Relaxed structures: Pb2CuTeO6

Biaxial strain was applied to Pb2CuTeO6 in the (001) plane. Positive strain is tensile. The atoms and the rest of the lattice relaxed, so that the only stress is the imposed one.

Pb2CuTeO6 (I4/m), -1% biaxial strain in the (001) plane, spin-polarized, relaxed in r2SCAN:
{"group": "I4/m", "cell": {"a": 5.356, "c": 8.981}, "sites": [["Cu", "2a", 0, 0, 0], ["O", "4e", 0, 0, 0.2844], ["O", "8h", 0.1921, 0.3053, 0.5], ["Pb", "4d", 0, 0.5, 0.25], ["Te", "2b", 0, 0, 0.5]]}

Pb2CuTeO6 (I4/m), -1% biaxial strain in the (001) plane, spin-polarized, relaxed in PBEsol:
{"group": "I4/m", "cell": {"a": 5.332, "c": 9.017}, "sites": [["Cu", "2a", 0, 0, 0], ["O", "4e", 0, 0, 0.2833], ["O", "8h", 0.1878, 0.6891, 0], ["Pb", "4d", 0, 0.5, 0.25], ["Te", "2b", 0, 0, 0.5]]}

Pb2CuTeO6 (I4/m), -1% biaxial strain in the (001) plane, spin-polarized, relaxed in r2SCAN+rVV10:
{"group": "I4/m", "cell": {"a": 5.345, "c": 8.893}, "sites": [["Cu", "2a", 0, 0, 0], ["O", "4e", 0, 0, 0.2824], ["O", "8h", 0.1928, 0.305, 0.5], ["Pb", "4d", 0, 0.5, 0.25], ["Te", "2b", 0, 0, 0.5]]}

Pb2CuTeO6 (I4/m), +1% biaxial strain in the (001) plane, spin-polarized, relaxed in r2SCAN:
{"group": "I4/m", "cell": {"a": 5.464, "c": 8.721}, "sites": [["Cu", "2a", 0, 0, 0], ["O", "4e", 0, 0, 0.2792], ["O", "8h", 0.1975, 0.2971, 0.5], ["Pb", "4d", 0, 0.5, 0.25], ["Te", "2b", 0, 0, 0.5]]}

Pb2CuTeO6 (I4/m), +1% biaxial strain in the (001) plane, spin-polarized, relaxed in PBEsol:
{"group": "I4/m", "cell": {"a": 5.44, "c": 8.743}, "sites": [["Cu", "2a", 0, 0, 0], ["O", "4e", 0, 0, 0.2779], ["O", "8h", 0.1947, 0.304, 0.5], ["Pb", "4d", 0, 0.5, 0.25], ["Te", "2b", 0, 0, 0.5]]}

Pb2CuTeO6 (I4/m), +1% biaxial strain in the (001) plane, spin-polarized, relaxed in r2SCAN+rVV10:
{"group": "I4/m", "cell": {"a": 5.453, "c": 8.636}, "sites": [["Cu", "2a", 0, 0, 0], ["O", "4e", 0, 0, 0.2773], ["O", "8h", 0.1987, 0.2964, 0.5], ["Pb", "4d", 0, 0.5, 0.25], ["Te", "2b", 0, 0, 0.5]]}

Pb2CuTeO6 (I4/m), +2% biaxial strain in the (001) plane, spin-polarized, relaxed in r2SCAN:
{"group": "I4/m", "cell": {"a": 5.518, "c": 8.591}, "sites": [["Cu", "2a", 0, 0, 0], ["O", "4e", 0, 0, 0.2765], ["O", "8h", 0.2002, 0.2928, 0.5], ["Pb", "4d", 0, 0.5, 0.25], ["Te", "2b", 0, 0, 0.5]]}

Pb2CuTeO6 (I4/m), +2% biaxial strain in the (001) plane, spin-polarized, relaxed in PBEsol:
{"group": "I4/m", "cell": {"a": 5.494, "c": 8.597}, "sites": [["Cu", "2a", 0, 0, 0], ["O", "4e", 0, 0, 0.2746], ["O", "8h", 0.1976, 0.2996, 0.5], ["Pb", "4d", 0, 0.5, 0.25], ["Te", "2b", 0, 0, 0.5]]}

Pb2CuTeO6 (I4/m), +2% biaxial strain in the (001) plane, spin-polarized, relaxed in r2SCAN+rVV10:
{"group": "I4/m", "cell": {"a": 5.507, "c": 8.507}, "sites": [["Cu", "2a", 0, 0, 0], ["O", "4e", 0, 0, 0.2745], ["O", "8h", 0.2016, 0.2919, 0.5], ["Pb", "4d", 0, 0.5, 0.25], ["Te", "2b", 0, 0, 0.5]]}

Pb2CuTeO6 (I4/m), +2% biaxial strain in the (001) plane, other dimensions held, spin-polarized, relaxed in r2SCAN:
{"group": "I4/m", "cell": {"a": 5.518, "c": 8.851}, "sites": [["Cu", "2a", 0, 0, 0], ["O", "4e", 0, 0, 0.282], ["O", "8h", 0.1967, 0.2966, 0.5], ["Pb", "4d", 0, 0.5, 0.25], ["Te", "2b", 0, 0, 0.5]]}

Pb2CuTeO6 (I4/m), +2% biaxial strain in the (001) plane, other dimensions held, spin-polarized, relaxed in PBEsol:
{"group": "I4/m", "cell": {"a": 5.494, "c": 8.883}, "sites": [["Cu", "2a", 0, 0, 0], ["O", "4e", 0, 0, 0.2808], ["O", "8h", 0.1937, 0.3038, 0.5], ["Pb", "4d", 0, 0.5, 0.25], ["Te", "2b", 0, 0, 0.5]]}

Pb2CuTeO6 (I4/m), +2% biaxial strain in the (001) plane, other dimensions held, spin-polarized, relaxed in r2SCAN+rVV10:
{"group": "I4/m", "cell": {"a": 5.507, "c": 8.769}, "sites": [["Cu", "2a", 0, 0, 0], ["O", "4e", 0, 0, 0.2801], ["O", "8h", 0.1976, 0.2961, 0.5], ["Pb", "4d", 0, 0.5, 0.25], ["Te", "2b", 0, 0, 0.5]]}
